Crystal record: Ca4SbTe2Br (Cccm)

This crystal was derived from Ca4BiTe2Br (I4/mmm) by rearranging the Te and Bi atoms into a pattern of space group Cccm, then replacing Bi by Sb.

Method
The geometry is from r2SCAN (VASP, 450 eV cutoff) under symmetry constraints. Single-point runs followed with the hybrid HSE06 (VASP). Values from PBEsol (VASP) follow a separate relaxation.

Computing times, on virtual CPUs of a shared Intel Xeon server
Method | k-points | One run
r2SCAN (VASP) | 4×4×3 | 3.7 min on 4 CPUs
PBEsol (VASP) | 4×4×3 | 3.7 min on 2 CPUs
sX-LDA (VASP) | 2×2×2 | 4.5 min on 16 CPUs
HSE06 (VASP) | 2×2×2 | 3.8 min on 16 CPUs
One run is the wall time to compute the 16-atom cell from scratch, at fixed geometry with those k-points, plus any analysis of its bands, orbitals and charges, which differs between methods. Semilocal runs correct the energies, forces and stresses of HSE06 (VASP) for a coarse k-mesh, and a single run's time leaves them out.

Spin-orbit coupling is left out of the properties listed below, though the crystal holds Sb and Te. The formation energy's elemental references include the Br2 molecule. Optical values are for the mean permittivity over polarisations, from direct transitions, broadened by 0.1 eV or more, and lack excitons, local fields and phonons. They have a k-mesh of their own (6×6×4), which can leave them a few per cent off. For HSE06 they come from the transitions of r2SCAN, all moved by the difference between the direct gaps, which can jump by a few tenths of an eV where that gap changes its k-point or its bands. The onset of absorption is not the band gap. In tests on known crystals, it was typically 23% too low in PBEsol and 8% too low in r2SCAN, but 9% too high with the hybrid HSE06. The HSE06 k-mesh is coarse, which can put its gap about 0.05 eV off.

Structure
The crystal is orthorhombic (Cccm). Its primitive cell in fractional coordinates:
a, b, c = 7.747, 7.747, 8.999 Å; α, β, γ = 90°, 90°, 70.93°
Ca 0.256 0.756 0.75
Ca 0.744 0.244 0.25
Ca 0.744 0.244 0.75
Ca 0.256 0.756 0.25
Ca 0.7425 0.7625 0
Ca 0.2625 0.2425 0.5
Ca 0.2575 0.2375 0
Ca 0.7375 0.7575 0.5
Br 0.5 0.5 0
Br 0 0 0.5
Te 0 0.5 0.75
Te 0 0.5 0.25
Te 0 0 0
Te 0.5 0.5 0.5
Sb 0.5 0 0.25
Sb 0.5 0 0.75

Properties
Method | Band gap (eV) | Formation energy (eV/atom) | Volume per atom (Å³) | Onset of strong absorption (10 per μm), in eV
r2SCAN | 0.91 | −1.784 | 31.91 | 2.40
HSE06 | 1.28 | n/a | n/a | 2.70
PBEsol | 0.44 | −1.546 | 30.61 | 1.97

In r2SCAN the gap is direct in this ordered cell; the valence edge is mainly Sb p; the conduction edge is mainly Ca d.

Stability
At 0 K, the machine-learned potential PET-MAD-S 1.6+D3(BJ) finds no imaginary vibration at the zone centre.